Relaxed structures from a DFT study of Sb on Hf's site in HfSiO4 (I41/amd)

They can include metastable forms and reference structures, such as a clean host or a free molecule. Learned potentials proposed many of the starting structures, and made any amorphous part.

A periodic cell (Hf41O168SbSi42, atomic moments summing to 0.9 μB), relaxed in r2SCAN:
252
Lattice="-13.1625 0 5.9708 -6.5812 -13.1625 0 3.2906 3.2906 14.927" pbc="T T T"
O -4.462 -8.226 0.365
Si -3.291 -4.937 0.746
O -6.58 -10.348 1.129
O -6.58 -12.752 1.167
O -9.87 -12.734 1.825
O -3.286 -6.15 1.831
O -3.293 -3.719 1.825
Si -6.581 -11.538 2.247
Si -6.582 -4.915 2.245
Hf -3.29 -1.645 2.24
O -7.82 -8.228 2.704
O -5.341 -8.228 2.704
O -5.364 -1.639 2.653
O -1.216 -1.65 2.652
O -11.948 -11.517 3.32
O -7.798 -11.516 3.321
O -7.799 -4.935 3.321
O -5.365 -4.935 3.321
Hf -9.875 -11.518 3.733
Hf -9.875 -4.935 3.732
Hf -3.288 -4.935 3.732
Si -6.581 -1.642 3.732
Si -6.581 -8.227 3.756
O -9.871 -2.863 4.144
O -3.29 -2.861 4.144
O -3.289 -0.428 4.145
O -9.883 -9.445 4.153
O -9.884 -7.008 4.153
O -3.277 -7.008 4.152
O -13.161 -9.444 4.812
O -6.58 -9.445 4.833
O -13.161 -7.011 4.811
O -6.581 -7.008 4.831
O -6.581 -2.86 4.81
O -6.582 -0.427 4.813
O -0.001 -0.43 4.811
Hf -13.163 -11.517 5.226
Hf -6.581 -11.519 5.23
Si -9.872 -8.226 5.229
Hf -13.164 -4.94 5.224
Hf -6.582 -4.934 5.228
Si -9.871 -1.647 5.225
Si -3.29 -1.645 5.224
O -17.666 -11.522 5.634
O -15.236 -11.516 5.639
O -11.089 -11.517 5.639
O -8.656 -11.516 5.638
O -11.09 -4.935 5.639
O -8.657 -4.935 5.638
O -4.507 -4.935 5.637
O -2.073 -4.934 5.637
O -15.221 -8.227 6.298
O -11.086 -8.226 6.31
O -8.655 -8.226 6.308
O -4.504 -8.227 6.307
O -11.087 -1.649 6.304
O -8.656 -1.645 6.304
O -4.507 -1.644 6.303
O -2.074 -1.644 6.304
Si -16.453 -11.517 6.718
Si -9.872 -11.516 6.717
Hf -13.155 -8.228 6.719
Hf -6.579 -8.226 6.728
Si -9.873 -4.936 6.718
Si -3.29 -4.935 6.715
Hf -13.162 -1.655 6.718
Hf -6.581 -1.644 6.716
O -13.16 -10.301 7.132
O -6.581 -10.303 7.137
O -13.161 -6.155 7.131
O -6.583 -6.15 7.134
O -13.163 -3.725 7.13
O -6.584 -3.718 7.128
O -6.582 0.43 7.131
O 0.001 0.428 7.131
O -16.448 -10.304 7.802
O -9.87 -10.3 7.798
O -9.872 -6.152 7.798
O -3.291 -6.152 7.795
O -9.872 -3.72 7.798
O -3.291 -3.719 7.794
O -9.873 0.428 7.797
O -3.291 0.431 7.796
Si -13.161 -11.517 8.211
Hf -16.44 -8.227 8.221
Hf -9.869 -8.226 8.213
Hf -3.288 -8.228 8.21
Si -13.162 -4.939 8.211
Si -6.585 -4.933 8.209
Hf -9.872 -1.646 8.211
Hf -3.291 -1.643 8.207
Si 0.001 1.642 8.213
O -14.37 -8.228 8.624
O -11.941 -8.227 8.627
O -7.796 -8.226 8.626
O -5.363 -8.227 8.625
O -11.946 -1.651 8.624
O -7.797 -1.645 8.621
O -5.365 -1.644 8.621
O -1.216 -1.645 8.62
O -18.526 -11.518 9.293
O -14.377 -11.518 9.291
O -11.945 -11.516 9.29
O -14.377 -4.937 9.29
O -11.946 -4.937 9.29
O -7.799 -4.933 9.291
O -5.368 -4.933 9.285
O -1.216 1.642 9.291
O 1.217 1.643 9.292
Hf -16.45 -11.518 9.704
Hf -9.871 -11.515 9.702
Si -13.157 -8.227 9.706
Si -6.58 -8.227 9.705
Hf -9.873 -4.935 9.704
Hf -3.292 -4.935 9.693
Si -13.162 -1.647 9.702
Si -6.581 -1.644 9.701
Si 0 -1.645 9.701
O -16.44 -9.445 10.124
O -9.87 -9.441 10.117
O -9.87 -7.009 10.117
O -3.29 -7.013 10.113
O -9.871 -2.861 10.116
O -3.291 -2.858 10.112
O -9.871 -0.429 10.115
O -3.291 -0.426 10.11
O -13.16 -9.443 10.784
O -6.582 -9.444 10.783
O -13.16 -7.011 10.783
O -6.58 -7.01 10.783
O -13.162 -2.862 10.782
O -6.582 -2.86 10.78
O -6.582 -0.428 10.781
O 0.002 -0.429 10.781
Si -16.448 -8.227 11.2
Si -9.87 -8.225 11.196
Si -3.29 -8.231 11.191
Hf -13.162 -4.936 11.194
Hf -6.583 -4.934 11.192
Si -9.872 -1.645 11.195
Si -3.291 -1.641 11.19
Hf -6.58 1.645 11.196
Hf 0.001 1.644 11.196
O -17.668 -11.519 11.61
O -15.235 -11.519 11.61
O -11.089 -4.935 11.607
O -8.657 -4.935 11.61
O -4.51 -4.936 11.588
O -2.074 -4.936 11.588
O -4.506 1.648 11.608
O -2.074 1.649 11.608
O 2.075 1.643 11.608
O -15.233 -8.227 12.281
O -11.087 -8.225 12.275
O -8.655 -8.225 12.276
O -4.509 -8.24 12.268
O -11.088 -1.644 12.274
O -8.656 -1.645 12.275
O -4.509 -1.631 12.267
O -2.073 -1.631 12.267
Hf -13.16 -8.227 12.689
Hf -6.581 -8.229 12.689
Si -9.874 -4.934 12.687
Si -3.292 -4.936 12.664
Hf -13.162 -1.646 12.686
Hf -6.582 -1.642 12.687
Hf 0 -1.643 12.687
Si -9.87 1.644 12.688
Si -3.29 1.652 12.687
O -13.161 -10.301 13.102
O -6.582 -10.302 13.101
O -13.161 -6.152 13.099
O -6.581 -6.152 13.099
O -13.161 -3.72 13.099
O -6.581 -3.718 13.098
O -6.582 0.43 13.1
O 0.001 0.43 13.1
O -3.291 -6.175 13.717
O -3.291 -3.696 13.716
O -16.453 -10.303 13.768
O -9.871 -10.295 13.767
O -9.878 -6.15 13.766
O -9.878 -3.718 13.766
O -9.871 0.428 13.769
O -3.29 0.438 13.767
Hf -9.871 -8.221 14.181
Hf -3.29 -8.24 14.171
Si -13.164 -4.936 14.177
Si -6.601 -4.935 14.174
Hf -9.872 -1.646 14.18
Hf -3.291 -1.632 14.17
Si -6.581 1.646 14.181
Si 0 1.645 14.181
O -14.377 -8.228 14.594
O -11.945 -8.226 14.594
O -7.798 -8.224 14.595
O -5.368 -8.231 14.59
O -11.947 -1.645 14.592
O -7.798 -1.647 14.594
O -5.367 -1.64 14.589
O -1.214 -1.64 14.589
O -14.38 -4.936 15.254
O -11.951 -4.936 15.26
O -7.816 -4.935 15.253
O -5.411 -4.936 15.291
O -7.796 1.644 15.261
O -5.365 1.647 15.26
O -1.216 1.649 15.26
O 1.216 1.641 15.26
Si -13.161 -8.228 15.674
Si -6.581 -8.226 15.674
Hf -9.88 -4.935 15.673
Sb -3.291 -4.936 15.672
Si -6.581 -1.646 15.673
Hf -9.871 1.643 15.673
Hf -3.29 1.655 15.673
O -16.451 -9.446 16.082
O -9.872 -9.438 16.087
O -9.874 -7.007 16.088
O -9.875 -2.862 16.087
O -3.291 -2.815 16.055
O -9.872 -0.43 16.086
O -3.29 -0.41 16.093
O -13.16 -9.444 16.753
O -13.163 -7.011 16.753
O -6.586 -7.012 16.758
O -13.164 -2.861 16.751
O -6.586 -2.859 16.757
O -6.58 -0.429 16.752
Si -9.873 -8.223 17.168
Hf -13.166 -4.936 17.161
Hf -6.594 -4.936 17.176
Si -9.873 -1.646 17.166
Hf -6.58 1.644 17.166
O -11.093 -4.936 17.581
O -8.663 -4.936 17.579
O -8.654 1.641 17.579
O -4.506 1.65 17.579
O -15.234 -8.241 18.239
O -11.089 -8.225 18.247
O -11.089 -1.647 18.246
O -8.657 -1.646 18.246
Hf -13.162 -8.23 18.659
Si -9.876 -4.937 18.66
Si -9.871 1.639 18.657
O -13.165 -6.153 19.07
O -13.165 -3.719 19.07
O -6.581 2.859 19.072
O -9.872 0.423 19.737
O -9.871 2.853 19.739
Si -13.144 -4.936 20.145
O -11.946 -1.648 20.565

A periodic cell (Hf15O64SbSi16, charge +1), relaxed in HSE06:
96
Lattice="6.5812 -6.5812 5.9708 6.5812 6.5812 5.9708 -6.5812 -6.5812 5.9708" pbc="T T T"
O -1.21 -1.647 2.65
O 1.212 -1.647 2.652
Si 0 -1.646 3.731
Hf 3.291 1.645 3.728
O 3.32 -2.859 4.154
O 3.32 -0.433 4.154
O 0.001 -2.857 4.811
O 0.001 -0.435 4.811
Hf -0.001 -4.938 5.224
Si 3.335 -1.646 5.222
O -4.508 -4.933 5.641
O -2.079 -4.936 5.637
O 2.08 -4.936 5.635
O 4.508 -4.933 5.639
O 2.08 1.643 5.635
O 4.508 1.64 5.64
O 2.134 -1.646 6.312
O 4.579 -1.646 6.316
Si -3.292 -4.936 6.717
Si 3.292 -4.936 6.716
Hf -0.001 -1.646 6.705
Sb 6.584 -1.646 6.717
Si 3.292 1.643 6.716
Hf 6.584 4.936 6.728
O 0.001 -6.15 7.126
O 6.581 -6.094 7.122
O 0.001 -3.719 7.13
O 6.581 -3.649 7.117
O 6.581 0.357 7.117
O 6.581 2.802 7.122
O -3.291 -6.149 7.796
O 3.292 -6.147 7.796
O -3.294 -3.719 7.792
O 3.295 -3.72 7.792
O 3.295 0.427 7.792
O 3.292 2.855 7.796
Hf -3.289 -8.228 8.206
Hf 3.29 -8.227 8.212
Si 0 -4.936 8.202
Si 6.582 -4.892 8.211
Hf 3.275 -1.646 8.229
Si 6.582 1.6 8.211
O -1.211 -8.227 8.636
O 1.211 -8.227 8.635
O -1.208 -1.646 8.62
O 1.208 -1.646 8.619
O 5.391 -1.646 8.576
O 7.771 -1.646 8.576
O -1.208 -4.943 9.287
O 1.209 -4.943 9.286
O 5.368 -4.908 9.279
O 7.795 -4.908 9.28
O 5.368 1.616 9.279
O 7.795 1.616 9.28
Si 0.001 -8.228 9.704
Hf 3.291 -4.936 9.704
Si 0 -1.646 9.701
Si 6.581 -1.646 9.699
Hf 3.29 1.644 9.705
Hf 9.873 1.644 9.698
O 3.262 -9.441 10.124
O 3.263 -7.013 10.124
O 3.296 -2.855 10.117
O 9.867 -2.854 10.117
O 3.297 -0.437 10.117
O 9.866 -0.439 10.117
O 0 -9.417 10.827
O 0 -7.039 10.829
O 0 -2.855 10.784
O 6.582 -2.857 10.768
O 0 -0.438 10.784
O 6.582 -0.436 10.768
Hf 0.002 -11.535 11.178
Si 3.247 -8.227 11.191
Hf 0.002 -4.92 11.178
Hf 6.58 -4.936 11.194
Si 3.29 -1.646 11.201
Si 9.873 -1.646 11.202
O 2.073 -4.941 11.612
O 4.502 -4.938 11.608
O 2.003 -8.227 12.285
O 4.448 -8.228 12.281
O 2.073 -1.646 12.272
O 4.504 -1.646 12.276
O 8.66 -1.646 12.278
O 11.09 -1.646 12.274
Si 3.29 -4.938 12.688
Hf 6.58 -1.646 12.687
O 6.582 -6.154 13.101
O 6.582 -3.724 13.097
O 3.287 -6.155 13.763
O 3.289 -3.725 13.767
Hf 3.307 -8.227 14.194
Si 6.581 -4.938 14.173
O 5.374 -4.931 15.258
O 7.79 -4.931 15.257

A periodic cell (Hf15O64SbSi16, charge -1), relaxed in HSE06:
96
Lattice="6.5812 -6.5812 5.9708 6.5812 6.5812 5.9708 -6.5812 -6.5812 5.9708" pbc="T T T"
O -1.214 -1.647 2.661
O 1.223 -1.649 2.662
Si 0.004 -1.649 3.728
Hf 3.298 1.642 3.727
O 3.283 -2.863 4.134
O 3.288 -0.439 4.135
O 0.002 -2.869 4.793
O 0.005 -0.433 4.795
Hf 0.005 -4.938 5.229
Si 3.244 -1.652 5.213
O -4.492 -4.941 5.632
O -2.073 -4.938 5.643
O 2.083 -4.939 5.641
O 4.503 -4.942 5.63
O 2.084 1.635 5.641
O 4.504 1.641 5.631
O 4.39 -1.655 6.336
O 2.018 -1.65 6.268
Si -3.288 -4.939 6.715
Si 3.298 -4.939 6.713
Sb 6.589 -1.652 6.713
Hf 0.005 -1.648 6.718
Si 3.298 1.637 6.713
Hf 6.587 4.931 6.709
O 0.006 -6.149 7.143
O 6.587 -3.842 7.092
O 0.005 -3.73 7.123
O 6.592 0.544 7.091
O 6.585 -6.218 7.155
O 6.582 2.919 7.162
O -3.289 -6.156 7.785
O 3.301 -6.153 7.785
O -3.281 -3.735 7.798
O 3.292 -3.736 7.798
O 3.294 0.432 7.796
O 3.3 2.852 7.785
Hf -3.289 -8.233 8.195
Hf 3.299 -8.232 8.201
Si 6.587 -4.993 8.212
Si 0.005 -4.932 8.21
Hf 3.301 -1.651 8.206
Si 6.587 1.692 8.214
O -1.215 -8.229 8.582
O 1.225 -8.234 8.583
O -1.208 -1.652 8.626
O 1.218 -1.651 8.625
O 5.312 -1.649 8.761
O 7.858 -1.648 8.759
O 5.376 -4.951 9.29
O 7.798 -4.953 9.291
O -1.215 -4.911 9.272
O 1.226 -4.91 9.271
O 5.373 1.646 9.29
O 7.798 1.652 9.293
Si 0.005 -8.232 9.655
Hf 3.294 -4.94 9.703
Si 0.005 -1.65 9.699
Si 6.586 -1.65 9.741
Hf 3.289 1.636 9.7
Hf 9.881 1.637 9.696
O 3.312 -9.444 10.106
O 3.301 -7.02 10.109
O 3.265 -2.871 10.126
O 9.906 -2.872 10.126
O 3.263 -0.43 10.128
O 9.909 -0.43 10.127
O 0.001 -9.502 10.64
O 0.007 -6.96 10.639
O 0.005 -2.863 10.774
O 6.589 -2.87 10.814
O 0.005 -0.437 10.773
O 6.587 -0.432 10.817
Hf 0.007 -11.515 11.192
Si 3.348 -8.233 11.185
Hf 0.007 -4.945 11.193
Hf 6.585 -4.947 11.201
Si 3.287 -1.651 11.189
Si 9.886 -1.651 11.187
O 2.088 -4.935 11.601
O 4.51 -4.947 11.614
O 4.572 -8.228 12.241
O 2.197 -8.243 12.305
O 2.083 -1.652 12.275
O 4.505 -1.652 12.255
O 11.087 -1.652 12.275
O 8.67 -1.649 12.256
Si 3.293 -4.944 12.684
Hf 6.586 -1.652 12.686
O 6.588 -6.152 13.095
O 6.586 -3.734 13.112
O 3.292 -6.151 13.765
O 3.292 -3.729 13.756
Hf 3.29 -8.232 14.176
Si 6.586 -4.949 14.182
O 5.364 -4.973 15.242
O 7.807 -4.97 15.243

A periodic cell (Hf15O64SbSi16, net moment 1 μB), relaxed in HSE06:
96
Lattice="6.5812 -6.5812 5.9708 6.5812 6.5812 5.9708 -6.5812 -6.5812 5.9708" pbc="T T T"
O -1.209 -1.651 2.655
O 1.22 -1.651 2.656
Si 0.005 -1.651 3.728
Hf 3.298 1.641 3.728
O 3.301 -2.863 4.144
O 3.301 -0.439 4.144
O 0.004 -2.866 4.801
O 0.005 -0.437 4.802
Hf 0.005 -4.942 5.225
Si 3.288 -1.651 5.218
O -4.498 -4.942 5.635
O -2.073 -4.94 5.638
O 2.083 -4.94 5.638
O 4.508 -4.942 5.635
O 2.083 1.637 5.637
O 4.507 1.64 5.635
O 2.075 -1.651 6.292
O 4.48 -1.651 6.327
Si -3.287 -4.941 6.714
Si 3.297 -4.941 6.714
Hf 0.005 -1.652 6.708
Sb 6.588 -1.65 6.712
Si 3.297 1.638 6.714
Hf 6.587 4.93 6.72
O 0.005 -6.151 7.133
O 6.586 -6.162 7.135
O 6.587 -3.757 7.1
O 0.005 -3.728 7.127
O 6.587 0.456 7.1
O 6.586 2.86 7.135
O -3.288 -6.154 7.789
O 3.298 -6.154 7.789
O -3.285 -3.73 7.793
O 3.295 -3.73 7.793
O 3.294 0.428 7.793
O 3.298 2.851 7.79
Hf -3.286 -8.233 8.202
Hf 3.296 -8.233 8.202
Si 0.005 -4.938 8.206
Si 6.586 -4.95 8.21
Hf 3.289 -1.651 8.214
Si 6.586 1.648 8.21
O -1.21 -8.232 8.607
O 1.22 -8.233 8.607
O -1.205 -1.651 8.621
O 1.215 -1.651 8.621
O 5.354 -1.651 8.668
O 7.818 -1.651 8.667
O -1.209 -4.931 9.28
O 1.219 -4.93 9.28
O 5.374 -4.936 9.283
O 7.799 -4.937 9.283
O 5.374 1.633 9.283
O 7.799 1.635 9.284
Si 0.005 -8.233 9.678
Hf 3.294 -4.94 9.699
Si 0.005 -1.651 9.699
Si 6.586 -1.651 9.719
Hf 3.295 1.638 9.7
Hf 9.878 1.638 9.699
O 3.291 -9.444 10.114
O 3.29 -7.02 10.115
O 3.284 -2.865 10.119
O 9.889 -2.865 10.119
O 3.283 -0.437 10.119
O 9.889 -0.437 10.118
O 0.004 -9.464 10.732
O 0.006 -7.002 10.732
O 0.005 -2.861 10.777
O 6.587 -2.866 10.791
O 0.005 -0.441 10.777
O 6.587 -0.437 10.792
Hf 0.005 -11.531 11.184
Si 3.304 -8.232 11.188
Hf 0.005 -4.935 11.184
Hf 6.586 -4.942 11.196
Si 3.291 -1.651 11.192
Si 9.881 -1.651 11.192
O 2.084 -4.94 11.605
O 4.508 -4.944 11.609
O 2.111 -8.233 12.297
O 4.516 -8.232 12.263
O 2.082 -1.651 12.272
O 4.505 -1.651 12.265
O 8.668 -1.651 12.265
O 11.091 -1.651 12.272
Si 3.294 -4.943 12.685
Hf 6.587 -1.65 12.684
O 6.587 -6.156 13.097
O 6.586 -3.732 13.104
O 3.296 -6.154 13.764
O 3.294 -3.73 13.761
Hf 3.302 -8.233 14.184
Si 6.586 -4.946 14.177
O 5.372 -4.954 15.25
O 7.801 -4.953 15.25

A periodic cell (Hf15O64SbSi16, charge +1), relaxed in DD-RSH-CAM:
96
Lattice="6.5812 -6.5812 5.9708 6.5812 6.5812 5.9708 -6.5812 -6.5812 5.9708" pbc="T T T"
O -1.202 -1.647 2.651
O 1.202 -1.647 2.651
Si 0 -1.646 3.731
Hf 3.291 1.645 3.731
O 3.321 -2.851 4.155
O 3.321 -0.441 4.155
O 0 -2.848 4.811
O 0 -0.444 4.811
Hf 0.001 -4.94 5.225
Si 3.34 -1.646 5.221
O -4.5 -4.933 5.642
O -2.088 -4.935 5.638
O 2.088 -4.935 5.638
O 4.5 -4.933 5.642
O 2.088 1.643 5.638
O 4.501 1.64 5.642
O 2.149 -1.646 6.312
O 4.58 -1.646 6.309
Si -3.292 -4.936 6.716
Si 3.292 -4.936 6.717
Hf 0.001 -1.645 6.708
Sb 6.582 -1.647 6.717
Si 3.292 1.643 6.716
Hf 6.581 4.936 6.726
O 0 -6.142 7.128
O 6.582 -6.078 7.12
O 0 -3.726 7.132
O 6.582 -3.648 7.123
O 6.582 0.356 7.124
O 6.582 2.786 7.12
O -3.292 -6.14 7.795
O 3.292 -6.14 7.795
O -3.294 -3.727 7.79
O 3.295 -3.727 7.79
O 3.296 0.435 7.79
O 3.293 2.847 7.795
Hf -3.288 -8.228 8.209
Hf 3.288 -8.227 8.207
Si 0 -4.936 8.202
Si 6.581 -4.888 8.211
Hf 3.273 -1.646 8.226
Si 6.582 1.596 8.212
O -1.202 -8.227 8.638
O 1.203 -8.227 8.638
O -1.2 -1.647 8.621
O 1.2 -1.647 8.621
O 5.399 -1.646 8.578
O 7.763 -1.645 8.576
O -1.2 -4.942 9.284
O 1.2 -4.942 9.285
O 5.377 -4.907 9.278
O 7.786 -4.907 9.278
O 5.376 1.615 9.279
O 7.787 1.615 9.279
Si 0 -8.228 9.706
Hf 3.291 -4.936 9.701
Si 0 -1.646 9.702
Si 6.581 -1.646 9.697
Hf 3.289 1.643 9.701
Hf 9.874 1.644 9.702
O 3.261 -9.432 10.125
O 3.261 -7.022 10.125
O 3.296 -2.847 10.119
O 9.867 -2.847 10.119
O 3.296 -0.446 10.119
O 9.867 -0.446 10.119
O 0 -9.41 10.826
O 0 -7.047 10.828
O 0 -2.847 10.783
O 6.581 -2.848 10.766
O 0 -0.446 10.783
O 6.581 -0.444 10.766
Hf -0.001 -11.535 11.177
Si 3.243 -8.227 11.192
Hf 0.001 -4.92 11.176
Hf 6.582 -4.934 11.195
Si 3.29 -1.646 11.201
Si 9.873 -1.646 11.201
O 2.082 -4.941 11.613
O 4.494 -4.939 11.608
O 2.002 -8.227 12.28
O 4.433 -8.228 12.283
O 2.081 -1.646 12.272
O 4.495 -1.646 12.276
O 8.667 -1.646 12.275
O 11.082 -1.646 12.271
Si 3.29 -4.938 12.687
Hf 6.582 -1.647 12.687
O 6.582 -6.147 13.102
O 6.582 -3.732 13.099
O 3.286 -6.147 13.761
O 3.289 -3.734 13.766
Hf 3.308 -8.228 14.198
Si 6.582 -4.938 14.173
O 5.381 -4.932 15.256
O 7.782 -4.931 15.256

A periodic cell (Hf15O64SbSi16, charge -1), relaxed in DD-RSH-CAM:
96
Lattice="6.5812 -6.5812 5.9708 6.5812 6.5812 5.9708 -6.5812 -6.5812 5.9708" pbc="T T T"
O -1.206 -1.648 2.663
O 1.215 -1.65 2.664
Si 0.004 -1.649 3.728
Hf 3.297 1.642 3.726
O 3.279 -2.855 4.136
O 3.284 -0.447 4.137
O 0.003 -2.861 4.791
O 0.005 -0.44 4.794
Hf 0.005 -4.937 5.229
Si 3.238 -1.652 5.213
O -4.484 -4.941 5.634
O -2.08 -4.938 5.644
O 2.091 -4.939 5.643
O 4.495 -4.942 5.631
O 2.091 1.636 5.642
O 4.495 1.641 5.632
O 4.379 -1.654 6.332
O 2.02 -1.65 6.267
Si -3.288 -4.94 6.715
Si 3.298 -4.939 6.713
Sb 6.59 -1.652 6.714
Hf 0.005 -1.648 6.716
Si 3.298 1.637 6.713
Hf 6.587 4.931 6.71
O 0.006 -6.141 7.145
O 6.587 -3.853 7.096
O 0.005 -3.737 7.124
O 6.591 0.554 7.094
O 6.585 -6.216 7.156
O 6.582 2.918 7.163
O -3.289 -6.149 7.783
O 3.301 -6.146 7.784
O -3.281 -3.742 7.796
O 3.292 -3.743 7.796
O 3.295 0.44 7.795
O 3.3 2.845 7.783
Hf -3.29 -8.233 8.195
Hf 3.3 -8.231 8.201
Si 6.587 -4.998 8.211
Si 0.005 -4.931 8.21
Hf 3.304 -1.651 8.205
Si 6.587 1.697 8.213
O -1.208 -8.229 8.58
O 1.218 -8.234 8.58
O -1.201 -1.652 8.627
O 1.211 -1.651 8.627
O 5.322 -1.65 8.766
O 7.849 -1.649 8.764
O 5.383 -4.955 9.288
O 7.79 -4.957 9.289
O -1.208 -4.912 9.271
O 1.219 -4.911 9.27
O 5.381 1.65 9.288
O 7.79 1.656 9.291
Si 0.005 -8.232 9.65
Hf 3.294 -4.939 9.702
Si 0.005 -1.651 9.699
Si 6.586 -1.65 9.747
Hf 3.289 1.636 9.7
Hf 9.88 1.636 9.695
O 3.316 -9.437 10.108
O 3.305 -7.028 10.111
O 3.266 -2.864 10.127
O 9.905 -2.865 10.127
O 3.265 -0.438 10.129
O 9.908 -0.437 10.128
O 0.002 -9.493 10.636
O 0.007 -6.969 10.634
O 0.005 -2.856 10.772
O 6.588 -2.864 10.817
O 0.004 -0.444 10.771
O 6.587 -0.438 10.82
Hf 0.008 -11.513 11.193
Si 3.353 -8.233 11.185
Hf 0.008 -4.947 11.194
Hf 6.585 -4.947 11.201
Si 3.286 -1.651 11.189
Si 9.886 -1.651 11.187
O 2.096 -4.936 11.603
O 4.502 -4.946 11.615
O 4.57 -8.228 12.24
O 2.207 -8.242 12.302
O 2.09 -1.652 12.273
O 4.496 -1.652 12.254
O 11.08 -1.652 12.274
O 8.679 -1.649 12.255
Si 3.294 -4.944 12.684
Hf 6.586 -1.652 12.685
O 6.588 -6.145 13.097
O 6.586 -3.742 13.113
O 3.292 -6.143 13.764
O 3.292 -3.736 13.754
Hf 3.288 -8.232 14.175
Si 6.586 -4.949 14.182
O 5.372 -4.972 15.241
O 7.8 -4.969 15.242

A periodic cell (Hf15O64SbSi16, net moment 1 μB), relaxed in DD-RSH-CAM:
96
Lattice="6.5812 -6.5812 5.9708 6.5812 6.5812 5.9708 -6.5812 -6.5812 5.9708" pbc="T T T"
O -1.202 -1.651 2.657
O 1.212 -1.651 2.658
Si 0.005 -1.651 3.729
Hf 3.298 1.641 3.728
O 3.302 -2.855 4.147
O 3.302 -0.447 4.147
O 0.004 -2.859 4.8
O 0.005 -0.444 4.8
Hf 0.005 -4.942 5.225
Si 3.29 -1.651 5.22
O -4.49 -4.942 5.636
O -2.081 -4.94 5.64
O 2.091 -4.94 5.639
O 4.5 -4.942 5.636
O 2.091 1.638 5.639
O 4.5 1.639 5.636
O 2.083 -1.651 6.291
O 4.48 -1.651 6.324
Si -3.286 -4.941 6.714
Si 3.297 -4.941 6.714
Hf 0.005 -1.652 6.707
Sb 6.588 -1.649 6.713
Si 3.297 1.638 6.714
Hf 6.587 4.93 6.72
O 6.586 -6.154 7.137
O 0.005 -6.144 7.135
O 6.587 -3.758 7.103
O 0.005 -3.736 7.129
O 6.587 0.456 7.103
O 6.586 2.853 7.137
O -3.288 -6.147 7.788
O 3.298 -6.147 7.788
O -3.285 -3.738 7.791
O 3.295 -3.737 7.791
O 3.295 0.435 7.791
O 3.297 2.844 7.788
Hf -3.286 -8.232 8.202
Hf 3.296 -8.232 8.203
Si 0.005 -4.938 8.207
Si 6.586 -4.947 8.208
Hf 3.291 -1.651 8.213
Si 6.586 1.645 8.208
O -1.202 -8.232 8.609
O 1.212 -8.233 8.609
O -1.198 -1.651 8.623
O 1.208 -1.651 8.623
O 5.364 -1.651 8.665
O 7.807 -1.651 8.664
O -1.201 -4.931 9.279
O 1.211 -4.931 9.279
O 5.382 -4.935 9.28
O 7.791 -4.936 9.28
O 5.382 1.633 9.28
O 7.791 1.634 9.281
Si 0.005 -8.233 9.68
Hf 3.294 -4.94 9.699
Si 0.005 -1.651 9.699
Si 6.586 -1.651 9.719
Hf 3.295 1.638 9.7
Hf 9.878 1.638 9.699
O 3.29 -9.437 10.118
O 3.289 -7.028 10.118
O 3.285 -2.858 10.12
O 9.888 -2.857 10.12
O 3.284 -0.444 10.12
O 9.888 -0.445 10.119
O 0.004 -9.453 10.735
O 0.006 -7.013 10.735
O 0.005 -2.854 10.775
O 6.587 -2.859 10.79
O 0.005 -0.448 10.775
O 6.587 -0.444 10.79
Hf 0.005 -11.529 11.185
Si 3.301 -8.232 11.19
Hf 0.005 -4.936 11.186
Hf 6.586 -4.942 11.195
Si 3.292 -1.651 11.192
Si 9.881 -1.651 11.192
O 2.092 -4.941 11.607
O 4.501 -4.944 11.61
O 2.111 -8.233 12.294
O 4.508 -8.232 12.262
O 2.089 -1.651 12.27
O 4.498 -1.651 12.263
O 8.675 -1.651 12.264
O 11.083 -1.651 12.27
Si 3.295 -4.943 12.685
Hf 6.586 -1.65 12.684
O 6.587 -6.148 13.099
O 6.586 -3.74 13.105
O 3.295 -6.146 13.762
O 3.294 -3.737 13.759
Hf 3.301 -8.233 14.184
Si 6.586 -4.946 14.177
O 5.38 -4.953 15.249
O 7.793 -4.952 15.25
